Relaxed structures: Sr2PdCuAs2

In Sr2PdCuAs2, one Sr atom in 8 was replaced by Ca, Ba or La. All runs used one cell of 24 atoms, in which the atoms and the lattice relaxed.

Sr2PdCuAs2 (P-6m2), relaxed in r2SCAN+rVV10:
{"group": "P-6m2", "cell": {"a": 4.246, "c": 8.74}, "sites": [["As", "1b", 0, 0, 0.5], ["As", "1c", "1/3", "2/3", 0], ["Cu", "1d", "1/3", "2/3", 0.5], ["Pd", "1a", 0, 0, 0], ["Sr", "2i", "2/3", "1/3", 0.2475]]}

Sr2PdCuAs2 (P-6m2), relaxed in HSE06:
{"group": "P-6m2", "cell": {"a": 4.275, "c": 8.805}, "sites": [["As", "1b", 0, 0, 0.5], ["As", "1c", "1/3", "2/3", 0], ["Cu", "1d", "1/3", "2/3", 0.5], ["Pd", "1a", 0, 0, 0], ["Sr", "2i", "2/3", "1/3", 0.2465]]}

Sr2PdCuAs2 (P-6m2), relaxed in HISS:
{"group": "P-6m2", "cell": {"a": 4.27, "c": 8.77}, "sites": [["As", "1b", 0, 0, 0.5], ["As", "1c", "1/3", "2/3", 0], ["Cu", "1d", "1/3", "2/3", 0.5], ["Pd", "1a", 0, 0, 0], ["Sr", "2i", "2/3", "1/3", 0.2469]]}

Ca substituting for Sr in Sr2PdCuAs2 (P-6m2), 1 in 8, relaxed in r2SCAN:
{"group": "P3m1", "cell": {"a": 8.502, "c": 8.745}, "sites": [["As", "1b", "1/3", "2/3", 0.9975], ["As", "1c", "2/3", "1/3", 0.5007], ["As", "3d", 0.1655, 0.331, 0.497], ["As", "3d", 0.3318, 0.1659, 0.0043], ["Ca", "1a", 0, 0, 0.2434], ["Cu", "1b", "1/3", "2/3", 0.498], ["Cu", "3d", 0.3315, 0.1658, 0.4967], ["Pd", "1c", "2/3", "1/3", 0.0023], ["Pd", "3d", 0.1661, 0.3323, 0.0029], ["Sr", "1a", 0, 0, 0.7533], ["Sr", "3d", 0.0003, 0.5002, 0.248], ["Sr", "3d", 0.5003, 0.0006, 0.7528]]}

Ca substituting for Sr in Sr2PdCuAs2 (P-6m2), 1 in 8, relaxed in PBEsol:
{"group": "P3m1", "cell": {"a": 8.429, "c": 8.651}, "sites": [["As", "1b", "1/3", "2/3", 0.9969], ["As", "1c", "2/3", "1/3", 0.5005], ["As", "3d", 0.1656, 0.3313, 0.4972], ["As", "3d", 0.3318, 0.1659, 0.0046], ["Ca", "1a", 0, 0, 0.2449], ["Cu", "1b", "1/3", "2/3", 0.4983], ["Cu", "3d", 0.3318, 0.1659, 0.4964], ["Pd", "1c", "2/3", "1/3", 0.0022], ["Pd", "3d", 0.1663, 0.3326, 0.0027], ["Sr", "1a", 0, 0, 0.7526], ["Sr", "3d", 0.0004, 0.5002, 0.2486], ["Sr", "3d", 0.5004, 0.0008, 0.752]]}

Ca substituting for Sr in Sr2PdCuAs2 (P-6m2), 1 in 8, relaxed in r2SCAN+rVV10:
{"group": "P3m1", "cell": {"a": 8.474, "c": 8.674}, "sites": [["As", "1b", "1/3", "2/3", 0.9972], ["As", "1c", "2/3", "1/3", 0.5007], ["As", "3d", 0.1655, 0.331, 0.497], ["As", "3d", 0.3316, 0.1658, 0.0045], ["Ca", "1a", 0, 0, 0.2444], ["Cu", "1b", "1/3", "2/3", 0.4981], ["Cu", "3d", 0.3316, 0.1658, 0.4965], ["Pd", "1c", "2/3", "1/3", 0.0022], ["Pd", "3d", 0.1663, 0.3326, 0.0028], ["Sr", "1a", 0, 0, 0.7529], ["Sr", "3d", 0.0003, 0.5002, 0.2484], ["Sr", "3d", 0.5004, 0.0007, 0.7523]]}

Ca substituting for Sr in Sr2PdCuAs2 (P-6m2), 1 in 8, relaxed in HSE06:
{"group": "P3m1", "cell": {"a": 8.532, "c": 8.74}, "sites": [["As", "1b", "1/3", "2/3", 0.9977], ["As", "1c", "2/3", "1/3", 0.5009], ["As", "3d", 0.1656, 0.3312, 0.4971], ["As", "3d", 0.3318, 0.1659, 0.0038], ["Ca", "1a", 0, 0, 0.243], ["Cu", "1b", "1/3", "2/3", 0.4981], ["Cu", "3d", 0.3317, 0.1658, 0.4966], ["Pd", "1c", "2/3", "1/3", 0.0025], ["Pd", "3d", 0.1661, 0.3323, 0.003], ["Sr", "1a", 0, 0, 0.7536], ["Sr", "3d", 0.0002, 0.5001, 0.2475], ["Sr", "3d", 0.5003, 0.0005, 0.7533]]}

Ca substituting for Sr in Sr2PdCuAs2 (P-6m2), 1 in 8, relaxed in HISS:
{"group": "P3m1", "cell": {"a": 8.523, "c": 8.707}, "sites": [["As", "1b", "1/3", "2/3", 0.9977], ["As", "1c", "2/3", "1/3", 0.5009], ["As", "3d", 0.1656, 0.3313, 0.4972], ["As", "3d", 0.3317, 0.1658, 0.0038], ["Ca", "1a", 0, 0, 0.2433], ["Cu", "1b", "1/3", "2/3", 0.498], ["Cu", "3d", 0.3317, 0.1659, 0.4968], ["Pd", "1c", "2/3", "1/3", 0.0025], ["Pd", "3d", 0.1662, 0.3324, 0.0029], ["Sr", "1a", 0, 0, 0.7533], ["Sr", "3d", 0.0002, 0.5001, 0.2478], ["Sr", "3d", 0.5003, 0.0006, 0.7531]]}

Ba substituting for Sr in Sr2PdCuAs2 (P-6m2), 1 in 8, relaxed in r2SCAN:
{"group": "P3m1", "cell": {"a": 8.546, "c": 8.895}, "sites": [["As", "1b", "1/3", "2/3", 0.0044], ["As", "1c", "2/3", "1/3", 0.4982], ["As", "3d", 0.1682, 0.3364, 0.5043], ["As", "3d", 0.3355, 0.1678, 0.9939], ["Ba", "1a", 0, 0, 0.248], ["Cu", "1b", "1/3", "2/3", 0.5036], ["Cu", "3d", 0.3351, 0.1676, 0.5037], ["Pd", "1c", "2/3", "1/3", 0.9971], ["Pd", "3d", 0.1672, 0.3343, 0.9975], ["Sr", "1a", 0, 0, 0.7521], ["Sr", "3d", 0.0009, 0.5004, 0.7532], ["Sr", "3d", 0.5001, 0.0003, 0.2463]]}

Ba substituting for Sr in Sr2PdCuAs2 (P-6m2), 1 in 8, relaxed in PBEsol:
{"group": "P3m1", "cell": {"a": 8.465, "c": 8.8}, "sites": [["As", "1b", "1/3", "2/3", 0.0052], ["As", "1c", "2/3", "1/3", 0.4984], ["As", "3d", 0.168, 0.3361, 0.5039], ["As", "3d", 0.3353, 0.1677, 0.9936], ["Ba", "1a", 0, 0, 0.2483], ["Cu", "1b", "1/3", "2/3", 0.5032], ["Cu", "3d", 0.3348, 0.1674, 0.5038], ["Pd", "1c", "2/3", "1/3", 0.9974], ["Pd", "3d", 0.167, 0.3341, 0.9978], ["Sr", "1a", 0, 0, 0.7513], ["Sr", "3d", 0.001, 0.5005, 0.7524], ["Sr", "3d", 0.5003, 0.0005, 0.2472]]}

Ba substituting for Sr in Sr2PdCuAs2 (P-6m2), 1 in 8, relaxed in r2SCAN+rVV10:
{"group": "P3m1", "cell": {"a": 8.515, "c": 8.824}, "sites": [["As", "1b", "1/3", "2/3", 0.0045], ["As", "1c", "2/3", "1/3", 0.4984], ["As", "3d", 0.1682, 0.3364, 0.5042], ["As", "3d", 0.3355, 0.1678, 0.9937], ["Ba", "1a", 0, 0, 0.2484], ["Cu", "1b", "1/3", "2/3", 0.5035], ["Cu", "3d", 0.335, 0.1675, 0.5037], ["Pd", "1c", "2/3", "1/3", 0.9973], ["Pd", "3d", 0.1671, 0.3342, 0.9976], ["Sr", "1a", 0, 0, 0.7516], ["Sr", "3d", 0.0009, 0.5005, 0.7526], ["Sr", "3d", 0.5002, 0.0004, 0.2469]]}

Ba substituting for Sr in Sr2PdCuAs2 (P-6m2), 1 in 8, relaxed in HSE06:
{"group": "P3m1", "cell": {"a": 8.573, "c": 8.886}, "sites": [["As", "1b", "1/3", "2/3", 0.0037], ["As", "1c", "2/3", "1/3", 0.4981], ["As", "3d", 0.1681, 0.3361, 0.5041], ["As", "3d", 0.3354, 0.1677, 0.9947], ["Ba", "1a", 0, 0, 0.2477], ["Cu", "1b", "1/3", "2/3", 0.5035], ["Cu", "3d", 0.335, 0.1675, 0.5037], ["Pd", "1c", "2/3", "1/3", 0.997], ["Pd", "3d", 0.1672, 0.3344, 0.9974], ["Sr", "1a", 0, 0, 0.7528], ["Sr", "3d", 0.0008, 0.5004, 0.7535], ["Sr", "3d", 0.5001, 0.0003, 0.2457]]}

Ba substituting for Sr in Sr2PdCuAs2 (P-6m2), 1 in 8, relaxed in HISS:
{"group": "P3m1", "cell": {"a": 8.564, "c": 8.852}, "sites": [["As", "1b", "1/3", "2/3", 0.0035], ["As", "1c", "2/3", "1/3", 0.498], ["As", "3d", 0.1681, 0.3362, 0.5042], ["As", "3d", 0.3356, 0.1678, 0.9947], ["Ba", "1a", 0, 0, 0.248], ["Cu", "1b", "1/3", "2/3", 0.5037], ["Cu", "3d", 0.335, 0.1675, 0.5037], ["Pd", "1c", "2/3", "1/3", 0.9969], ["Pd", "3d", 0.1672, 0.3344, 0.9973], ["Sr", "1a", 0, 0, 0.7527], ["Sr", "3d", 0.0008, 0.5004, 0.7533], ["Sr", "3d", 0.5001, 0.0002, 0.2459]]}

La substituting for Sr in Sr2PdCuAs2 (P-6m2), 1 in 8, relaxed in r2SCAN:
{"group": "P3m1", "cell": {"a": 8.562, "c": 8.64}, "sites": [["As", "1b", "1/3", "2/3", 0.9996], ["As", "1c", "2/3", "1/3", 0.504], ["As", "3d", 0.1657, 0.3315, 0.4949], ["As", "3d", 0.3325, 0.1663, 0.0066], ["Cu", "1b", "1/3", "2/3", 0.4962], ["Cu", "3d", 0.3334, 0.1667, 0.4972], ["La", "1a", 0, 0, 0.2483], ["Pd", "1c", "2/3", "1/3", 0.9998], ["Pd", "3d", 0.1661, 0.3321, 0.0011], ["Sr", "1a", 0, 0, 0.7512], ["Sr", "3d", 0.5001, 0.0002, 0.7504], ["Sr", "3d", 0.5002, 0.0004, 0.25]]}

La substituting for Sr in Sr2PdCuAs2 (P-6m2), 1 in 8, relaxed in PBEsol:
{"group": "P3m1", "cell": {"a": 8.484, "c": 8.54}, "sites": [["As", "1b", "1/3", "2/3", 0.9991], ["As", "1c", "2/3", "1/3", 0.5044], ["As", "3d", 0.1658, 0.3317, 0.4947], ["As", "3d", 0.3326, 0.1663, 0.009], ["Cu", "1b", "1/3", "2/3", 0.4965], ["Cu", "3d", 0.3332, 0.1666, 0.4961], ["La", "1a", 0, 0, 0.2489], ["Pd", "1c", "2/3", "1/3", 0.9987], ["Pd", "3d", 0.1662, 0.3325, 0.0003], ["Sr", "1a", 0, 0, 0.7513], ["Sr", "3d", 0.5001, 0.0002, 0.2501], ["Sr", "3d", 0.5002, 0.0005, 0.7502]]}

La substituting for Sr in Sr2PdCuAs2 (P-6m2), 1 in 8, relaxed in r2SCAN+rVV10:
{"group": "P3m1", "cell": {"a": 8.533, "c": 8.574}, "sites": [["As", "1b", "1/3", "2/3", 0.9998], ["As", "1c", "2/3", "1/3", 0.5038], ["As", "3d", 0.1658, 0.3316, 0.4953], ["As", "3d", 0.3327, 0.1663, 0.0066], ["Cu", "1b", "1/3", "2/3", 0.4967], ["Cu", "3d", 0.3334, 0.1667, 0.4972], ["La", "1a", 0, 0, 0.2483], ["Pd", "1c", "2/3", "1/3", 0.9997], ["Pd", "3d", 0.1661, 0.3323, 0.0008], ["Sr", "1a", 0, 0, 0.7509], ["Sr", "3d", 0.5001, 0.0003, 0.7503], ["Sr", "3d", 0.5002, 0.0004, 0.2501]]}

La substituting for Sr in Sr2PdCuAs2 (P-6m2), 1 in 8, relaxed in HSE06:
{"group": "P3m1", "cell": {"a": 8.592, "c": 8.618}, "sites": [["As", "1b", "1/3", "2/3", 0.999], ["As", "1c", "2/3", "1/3", 0.5051], ["As", "3d", 0.1654, 0.3308, 0.4936], ["As", "3d", 0.3315, 0.1657, 0.0072], ["Cu", "1b", "1/3", "2/3", 0.4957], ["Cu", "3d", 0.3342, 0.1671, 0.4975], ["La", "1a", 0, 0, 0.2493], ["Pd", "1c", "2/3", "1/3", 0.0006], ["Pd", "3d", 0.166, 0.332, 0.0012], ["Sr", "1a", 0, 0, 0.7506], ["Sr", "3d", 0.5001, 0.0002, 0.7502], ["Sr", "3d", 0.5002, 0.0004, 0.2503]]}

La substituting for Sr in Sr2PdCuAs2 (P-6m2), 1 in 8, relaxed in HISS:
{"group": "P3m1", "cell": {"a": 8.584, "c": 8.589}, "sites": [["As", "1b", "1/3", "2/3", 0.9988], ["As", "1c", "2/3", "1/3", 0.505], ["As", "3d", 0.1654, 0.3308, 0.4937], ["As", "3d", 0.3313, 0.1657, 0.0069], ["Cu", "1b", "1/3", "2/3", 0.4957], ["Cu", "3d", 0.3345, 0.1672, 0.4978], ["La", "1a", 0, 0, 0.2491], ["Pd", "1c", "2/3", "1/3", 0.001], ["Pd", "3d", 0.1661, 0.3321, 0.001], ["Sr", "1a", 0, 0, 0.7505], ["Sr", "3d", 0.5001, 0.0003, 0.2502], ["Sr", "3d", 0.5002, 0.0003, 0.7503]]}
